Computed properties of Mn3Co3Al5Ge (Cmm2)

Mn3Co3Al5Ge was built from Co6Al5Ge (Cmmm) by making a 1 + 1 superlattice of Co and Ru (001) planes (on the ordered crystal's own axes), then replacing Ru by Mn.

Method
We optimised the atoms and lattice with plane-wave r2SCAN in VASP, keeping the symmetry. We then ran PBEsol+SOC (VASP) on the result. For comparison we relaxed it with PBEsol (VASP).

Computing times, on virtual CPUs of a shared Intel Xeon server
Method | k-points | One run
r2SCAN (VASP) | 8×6×8 | not given
PBEsol (VASP) | 8×6×8 | not given
PBEsol+SOC (VASP) | 8×6×8 | not given
PBEsol+DMFT (w2dynamics) | 10×10×6 | 10 min on 16 CPUs
One run is the wall time to compute the 12-atom cell from scratch, at fixed geometry with those k-points, plus any analysis of its bands, orbitals and charges, which differs between methods. DMFT's k-points and times are for primitive cells, which can have fewer atoms, and one run covers its bands and all the iterations of its loop.

r2SCAN tends to overstate a metal's moments. The formation energy's elemental references include antiferromagnetic fcc Mn. The density of states is a broadened average over interpolated bands, and can be 20% or more from the value at the Fermi level itself. The spins were started parallel, and another order may lie lower.

Structure
The crystal is orthorhombic (Cmm2). Its primitive cell in fractional coordinates:
a, b, c = 3.93, 6.478, 6.216 Å; α, β, γ = 90°, 108.43°, 90°
Al 0.5 0.0237 0
Al 0.1667 0.0254 0.3334
Al 0.8333 0.0254 0.6666
Al 0.1696 0.4734 0.3391
Al 0.8304 0.4734 0.6609
Mn 0 0.7461 0
Mn 0.334 0.7482 0.6679
Mn 0.666 0.7482 0.3321
Co 0 0.2561 0
Co 0.6648 0.2516 0.3295
Co 0.3352 0.2516 0.6705
Ge 0.5 0.4768 0

Properties
Property | r2SCAN | PBEsol | PBEsol+SOC
Formation energy (eV/atom) | −0.383 | −0.400 | n/a
Spin moment per atom (μB) | 0.63 | 0.53 | 0.58
Volume per atom (Å³) | 12.51 | 11.94 | n/a
Density of states within 0.4 eV of E_F (states/eV per atom) | 0.39 | 0.51 | 0.50

It has no band gap in r2SCAN, and the states at the Fermi level are mainly Mn d and Co d. r2SCAN in the program GPAW has no result, as it didn't converge within the allowed steps. OFR2 in the program VASP has no result, as it failed a test of convergence. Dynamical mean-field theory (PBEsol+DMFT in w2dynamics; U = 7.3 eV and J = 0.88 eV on Co d; U = 6 eV and J = 0.76 eV on Mn d) describes the paramagnet at 600 K. Such results depend on U and J. The paramagnet is a bad metal, in which d electrons of Mn scatter too strongly to form quasiparticles, so it has no mass enhancement. It has unscreened d moments of up to 2.5 μB.

Stability
At 0 K, the machine-learned potential MACE-MPA-0 finds no imaginary vibration in a supercell of 24 atoms.